Crystal record: MoCrNi2 (P4/mmm)

This crystal was built from MoFePd2 (P4/mmm; itself made from NiMn by substitution) by replacing Pd by Ni, then replacing Fe by Cr.

Structure relaxed by PBE in the program VASP. Relaxed separately: the machine-learned potential SevenNet-0.

Computing times, on virtual CPUs of a shared server
Method | k-points | One run
PBE (VASP) | 13×13×5 | 43 s on 1 CPU
SevenNet-0 | n/a | under 1 s on 1 CPU
One run is the wall time to compute the 4-atom cell from scratch, at fixed geometry with those k-points, plus any analysis of its bands, orbitals and charges, which differs between methods.

The properties listed below are for a state without spin. A further run found that under PBEsol, which tends to favour moments less than PBE does, a magnetic state lies lower, so the missing moment very likely comes from the set-up. The Fermi velocity is from interpolated bands, which at times puts it 10 to 20% too low. The density of states is a broadened average over interpolated bands, and can be 20% or more from the value at the Fermi level itself.

The crystal is tetragonal (P4/mmm). Its primitive cell in POSCAR format:
MoCrNi2
1.0
2.5516 0 0
0 2.5516 0
0 0 7.5089
Cr Mo Ni
1 1 2
Direct
0 0 0.5
0 0 0
0.5 0.5 0.2678
0.5 0.5 0.7322

At 0 K, PBE finds no imaginary vibration at the zone centre. In PBE it is unstable against its elements, as long as it has no moment.

Property | PBE | SevenNet-0
Formation energy (eV/atom) | 0.065 | −0.048
Volume per atom (Å³) | 12.22 | 12.26
Bulk modulus (GPa) | n/a | 269
Density of states at E_F (states/eV per atom) | 1.28 | n/a
Highest phonon at Γ (cm⁻¹) | 258 | 288
Mean Fermi velocity (10⁵ m/s) | 2.8 | n/a

It has no band gap in PBE, and the states at the Fermi level are mainly Ni d, Cr d and Mo d.